Relaxed structures: Sn2Ge3

In Sn2Ge3, one Sn atom in 12 (next to 2 Ge and 2 Sn) was replaced by Si, Mn or In. All runs used one cell of 30 atoms, in which the atoms and the lattice relaxed.

Sn2Ge3 (C2), relaxed in HSE12s:
{"group": "C2", "cell": {"a": 13.457, "b": 6.037, "c": 9.505, "beta": 134.83}, "sites": [["Ge", "4c", 0.1133, 0.302, 0.4131], ["Ge", "4c", 0.2008, 0.7837, 0.7921], ["Ge", "4c", 0.2079, 0.0648, 0.3165], ["Sn", "2a", 0, 0.8308, 0], ["Sn", "2b", 0, 0.0494, 0.5], ["Sn", "4c", 0.1009, 0.5344, 0.8974]]}

Si substituting for Sn (next to 2 Ge and 2 Sn) in Sn2Ge3 (C2), 1 in 12, relaxed in r2SCAN:
30
Lattice="-6.6924 0 6.6874 6.7146 0 6.7095 -6.7035 9.0037 -0.011" pbc="T T T"
Sn -2.024 3.213 0.723
Ge -4.115 4.673 1.383
Ge 0.703 0.383 2.118
Ge -1.203 1.807 2.817
Sn -3.346 0.304 3.344
Sn -3.346 6.286 3.344
Ge -5.44 7.83 3.947
Ge -7.348 6.379 4.531
Ge -0.602 3.307 4.718
Ge 4.065 1.705 5.346
Ge -2.577 4.673 5.304
Ge -9.268 7.725 5.288
Sn -4.669 3.213 5.964
Sn 1.932 0.3 6.061
Si 0.011 1.987 6.698
Sn -6.692 5.003 6.687
Sn 0.011 7.984 6.698
Sn -1.91 0.3 7.336
Sn -2.065 6.228 7.368
Ge -4.042 1.705 8.051
Ge -4.117 7.725 8.087
Ge 0.624 3.307 8.679
Ge -6.037 6.379 8.844
Ge -1.235 4.793 9.419
Ge -7.945 7.83 9.428
Sn -3.335 3.298 10.042
Ge 1.225 1.807 10.58
Ge -5.435 4.793 10.665
Ge -0.68 0.383 11.279
Sn -4.606 6.228 12.716

Si substituting for Sn (next to 2 Ge and 2 Sn) in Sn2Ge3 (C2), 1 in 12, relaxed in PBEsol:
30
Lattice="-6.6779 0 6.6751 6.7008 0 6.698 -6.6893 8.989 -0.0114" pbc="T T T"
Sn -2.014 3.207 0.722
Ge -4.104 4.663 1.382
Ge 0.704 0.381 2.115
Ge -1.199 1.804 2.814
Sn -3.339 0.308 3.338
Sn -3.339 6.275 3.338
Ge -5.424 7.818 3.941
Ge -7.332 6.369 4.519
Ge -0.599 3.3 4.711
Ge 4.053 1.702 5.339
Ge -2.574 4.663 5.293
Ge -9.25 7.714 5.277
Sn -4.664 3.207 5.953
Sn 1.923 0.3 6.055
Si 0.011 1.985 6.687
Sn -6.678 5.003 6.675
Sn 0.011 7.973 6.687
Sn -1.9 0.3 7.319
Sn -2.06 6.216 7.353
Ge -4.03 1.702 8.034
Ge -4.106 7.714 8.073
Ge 0.622 3.3 8.662
Ge -6.024 6.369 8.832
Ge -1.232 4.784 9.402
Ge -7.931 7.818 9.409
Sn -3.328 3.292 10.024
Ge 1.221 1.804 10.56
Ge -5.423 4.784 10.647
Ge -0.681 0.381 11.258
Sn -4.595 6.216 12.696

Mn substituting for Sn (next to 2 Ge and 2 Sn) in Sn2Ge3 (C2), 1 in 12, spin-polarized, relaxed in r2SCAN:
30
Lattice="-6.6567 0 6.7477 6.6912 0 6.7825 -6.6739 9.0255 -0.0174" pbc="T T T"
Sn -2.048 3.214 0.671
Ge -4.122 4.671 1.41
Ge 0.698 0.383 2.128
Ge -1.219 1.831 2.768
Sn -3.328 0.298 3.374
Sn -3.328 6.296 3.374
Ge -5.419 7.841 3.959
Ge -0.585 3.308 4.645
Ge -7.33 6.415 4.596
Ge -2.535 4.671 5.337
Ge 4.01 1.692 5.38
Ge -9.247 7.751 5.359
Sn 1.872 0.268 6.107
Sn -4.608 3.214 6.076
Sn -6.657 5.013 6.748
Mn 0.017 2.132 6.765
Sn 0.017 7.999 6.765
Sn -1.837 0.268 7.423
Sn -2.026 6.207 7.45
Ge -4.067 7.751 8.137
Ge -3.975 1.692 8.15
Ge 0.62 3.308 8.885
Ge -5.984 6.415 8.9
Ge -7.895 7.841 9.536
Ge -1.207 4.819 9.566
Sn -3.311 3.309 10.139
Ge -5.415 4.819 10.712
Ge 1.253 1.831 10.762
Ge -0.664 0.383 11.402
Sn -4.596 6.207 12.827

Mn substituting for Sn (next to 2 Ge and 2 Sn) in Sn2Ge3 (C2), 1 in 12, spin-polarized, relaxed in PBEsol:
30
Lattice="-6.6309 0 6.7323 6.6513 0 6.7532 -6.6411 8.9916 -0.0104" pbc="T T T"
Sn -2.032 3.2 0.67
Ge -4.118 4.63 1.407
Ge 0.711 0.373 2.119
Ge -1.202 1.816 2.76
Sn -3.315 0.3 3.366
Sn -3.315 6.252 3.366
Ge -5.382 7.81 3.961
Ge -7.297 6.397 4.582
Ge -0.554 3.264 4.653
Ge -2.513 4.63 5.326
Ge 3.962 1.681 5.366
Ge -9.199 7.738 5.362
Sn 1.788 0.309 6.099
Sn -4.599 3.2 6.062
Mn 0.01 2.151 6.743
Sn -6.631 5.007 6.732
Sn 0.01 7.965 6.743
Sn -1.768 0.309 7.386
Sn -2.035 6.185 7.42
Ge -3.942 1.681 8.12
Ge -4.063 7.738 8.103
Ge 0.574 3.264 8.832
Ge -5.964 6.397 8.882
Ge -1.219 4.805 9.53
Ge -7.879 7.81 9.503
Sn -3.305 3.296 10.109
Ge 1.222 1.816 10.725
Ge -5.392 4.805 10.688
Ge -0.691 0.373 11.366
Sn -4.575 6.185 12.798

In substituting for Sn (next to 2 Ge and 2 Sn) in Sn2Ge3 (C2), 1 in 12, relaxed in r2SCAN:
30
Lattice="-6.7248 0 6.7389 6.7404 0 6.7545 -6.7326 9.0615 -0.0078" pbc="T T T"
Sn -2.063 3.221 0.672
Ge -4.112 4.726 1.411
Ge 0.657 0.396 2.147
Ge -1.262 1.836 2.783
Sn -3.362 0.292 3.369
Sn -3.362 6.346 3.369
Ge -5.471 7.867 3.959
Ge -0.658 3.401 4.611
Ge -7.405 6.447 4.608
Ge -2.613 4.726 5.328
Ge -9.362 7.755 5.355
Sn 2.025 0.235 6.064
Sn -4.662 3.221 6.067
In 0.008 2.031 6.747
Sn -6.725 5.016 6.739
Sn 0.008 8.038 6.747
Sn -2.009 0.235 7.43
Sn -2.036 6.232 7.442
Ge -4.087 7.755 8.123
Ge -4.092 1.687 8.158
Ge 0.674 3.401 8.882
Ge -6.045 6.447 8.87
Ge -7.978 7.867 9.518
Ge -1.224 4.839 9.551
Sn -3.355 3.322 10.116
Ge 1.278 1.836 10.71
Ge -5.485 4.839 10.681
Ge -0.641 0.396 11.346
Ge -2.617 1.687 12.074
Sn -4.673 6.232 12.79

In substituting for Sn (next to 2 Ge and 2 Sn) in Sn2Ge3 (C2), 1 in 12, relaxed in PBEsol:
30
Lattice="-6.7088 0 6.7247 6.7249 0 6.7409 -6.7169 9.0471 -0.0081" pbc="T T T"
Sn -2.056 3.214 0.666
Ge -4.099 4.719 1.409
Ge 0.655 0.396 2.144
Ge -1.262 1.833 2.776
Sn -3.354 0.291 3.362
Sn -3.354 6.339 3.362
Ge -5.458 7.854 3.95
Ge -0.658 3.393 4.602
Ge -7.389 6.438 4.597
Ge -2.61 4.719 5.316
Ge -9.345 7.743 5.345
Sn 2.012 0.234 6.054
Sn -4.653 3.214 6.059
In 0.008 2.035 6.733
Sn -6.709 5.011 6.725
Sn 0.008 8.029 6.733
Sn -1.996 0.234 7.412
Sn -2.027 6.219 7.425
Ge -4.077 1.683 8.143
Ge -4.073 7.743 8.104
Ge 0.674 3.393 8.864
Ge -6.029 6.438 8.853
Ge -1.22 4.829 9.532
Ge -7.959 7.854 9.499
Sn -3.346 3.32 10.095
Ge 1.278 1.833 10.69
Ge -5.472 4.829 10.658
Ge -0.639 0.396 11.322
Ge -2.616 1.683 12.047
Sn -4.666 6.219 12.765

In substituting for Sn (next to 2 Ge and 2 Sn) in Sn2Ge3 (C2), 1 in 12, relaxed in HSE12s:
30
Lattice="-6.7215 0 6.7373 6.7348 0 6.7505 -6.7282 9.0561 -0.0066" pbc="T T T"
Sn -2.062 3.223 0.672
Ge -4.108 4.727 1.409
Ge 0.656 0.393 2.142
Ge -1.265 1.834 2.778
Sn -3.361 0.293 3.369
Sn -3.361 6.343 3.369
Ge -5.466 7.861 3.96
Ge -0.66 3.398 4.61
Ge -7.401 6.44 4.611
Ge -2.614 4.727 5.328
Ge -9.359 7.753 5.355
Sn 2.026 0.234 6.059
Sn -4.659 3.223 6.065
In 0.007 2.022 6.744
Sn -6.722 5.007 6.737
Sn 0.007 8.028 6.744
Sn -2.013 0.234 7.429
Sn -2.036 6.232 7.44
Ge -4.084 7.753 8.12
Ge -4.091 1.69 8.154
Ge 0.673 3.398 8.878
Ge -6.042 6.44 8.864
Ge -1.228 4.836 9.545
Ge -7.977 7.861 9.514
Sn -3.354 3.321 10.113
Ge 1.278 1.834 10.71
Ge -5.48 4.836 10.68
Ge -0.642 0.393 11.346
Ge -2.618 1.69 12.071
Sn -4.673 6.232 12.785

In substituting for Sn (next to 2 Ge and 2 Sn) in Sn2Ge3 (C2), 1 in 12, relaxed in HSE06:
30
Lattice="-6.7291 0 6.7439 6.7406 0 6.7554 -6.7348 9.0643 -0.0058" pbc="T T T"
Sn -2.064 3.225 0.672
Ge -4.112 4.731 1.411
Ge 0.655 0.394 2.144
Ge -1.267 1.836 2.781
Sn -3.365 0.293 3.372
Sn -3.365 6.348 3.372
Ge -5.472 7.868 3.965
Ge -0.661 3.401 4.615
Ge -7.409 6.447 4.615
Ge -2.617 4.731 5.333
Ge -9.369 7.76 5.361
Sn 2.026 0.236 6.065
Sn -4.665 3.225 6.072
In 0.006 2.025 6.75
Sn -6.729 5.013 6.744
Sn 0.006 8.036 6.75
Sn -2.015 0.236 7.434
Sn -2.038 6.237 7.446
Ge -4.089 7.76 8.127
Ge -4.096 1.69 8.162
Ge 0.672 3.401 8.884
Ge -6.049 6.447 8.872
Ge -7.987 7.868 9.523
Ge -1.23 4.84 9.553
Sn -3.359 3.324 10.122
Ge 1.279 1.836 10.718
Ge -5.487 4.84 10.69
Ge -0.644 0.394 11.355
Ge -2.622 1.69 12.081
Sn -4.679 6.237 12.797
